La2PtAu (R-3m)

The starting structure is a calculated one from the Alexandria database (agm003170985).

How was it computed?
r2SCAN: meta-GGA DFT (our DFT code), gave the structure
HSE06: hybrid DFT (our DFT code), relaxed for itself

Computing times, on virtual CPUs of a shared AMD EPYC server
Method | k-points | One run
r2SCAN (our DFT code) | 11×11×11 | 57 s on 1 CPU
r2SCAN (VASP) | 11×11×11 | not given
r2SCAN+SOC (our DFT code) | 11×11×11 | 77 s on 2 CPUs
OFR2 (VASP) | 11×11×11 | not given
HSE06 (our DFT code) | 9×9×9 | 40 s on 8 CPUs
One run is the wall time to compute the 4-atom cell from scratch, at fixed geometry with those k-points, plus any analysis of its bands, orbitals and charges, which differs between methods.

The plasma energy is the unscreened one, from the bands' slopes on the Fermi surface, which was sampled on a fine grid of its own, and not on the k-mesh. It is not the plasmon's energy, which is shifted by transitions between bands. Among metals that have been measured, Drude fits to optical data mostly come within 10% of such values for simple and noble metals. They are up to about 40% lower for transition metals and their compounds, and lower still for strongly correlated ones. The mean over directions is a root mean square. Spin-orbit coupling can matter with Au and Pt: in tests on metals with 5d elements, it lowered the plasma energy by 5% typically and 17% at most. The product ρλ of resistivity and mean free path follows from the Fermi surface alone, which was sampled on a fine grid of its own, and not on the k-mesh. It assumes one mean free path λ for all electrons, and gives neither ρ nor λ by itself. The smaller it is, the less resistivity a thin film's or wire's surfaces add. As a guide to real films it is rough: among metals that have been measured, fits to resistivity against thickness match it for some, and are larger for most, at times tenfold. The mean over directions is a harmonic one. Spin-orbit coupling can matter with Au and Pt: in tests on W and Pt, it raised ρλ by 10 to 25%. HSE06 tends to make a metal's bands too wide and its moments too large, so a GGA is often nearer to measurement.

What does the calculation predict?
Formation energy (eV/atom): r2SCAN gives −1.053, HSE06 gives −1.005
Volume per atom (Å³): r2SCAN gives 28.65, HSE06 gives 28.87
Drude plasma energy (mean over directions), in eV: r2SCAN gives 4.31
Resistivity times mean free path, ρλ (mean over directions), in 10⁻¹⁶ Ω m²: r2SCAN gives 17.0

It has no band gap in r2SCAN. It has none in HSE06 either.

What is known of its stability?
At 0 K, PBEsol in our DFT code finds no imaginary vibration in a supercell of 256 atoms.

Where are the atoms?
data_La2PtAu
_symmetry_space_group_name_H-M 'R-3m'
_symmetry_Int_Tables_number 166
_cell_length_a 4.289
_cell_length_b 4.289
_cell_length_c 21.582
_cell_angle_alpha 90
_cell_angle_beta 90
_cell_angle_gamma 120
loop_
_atom_site_label
_atom_site_fract_x
_atom_site_fract_y
_atom_site_fract_z
La1 0 0 0.2561
Pt1 0 0 0
Au1 0 0 0.5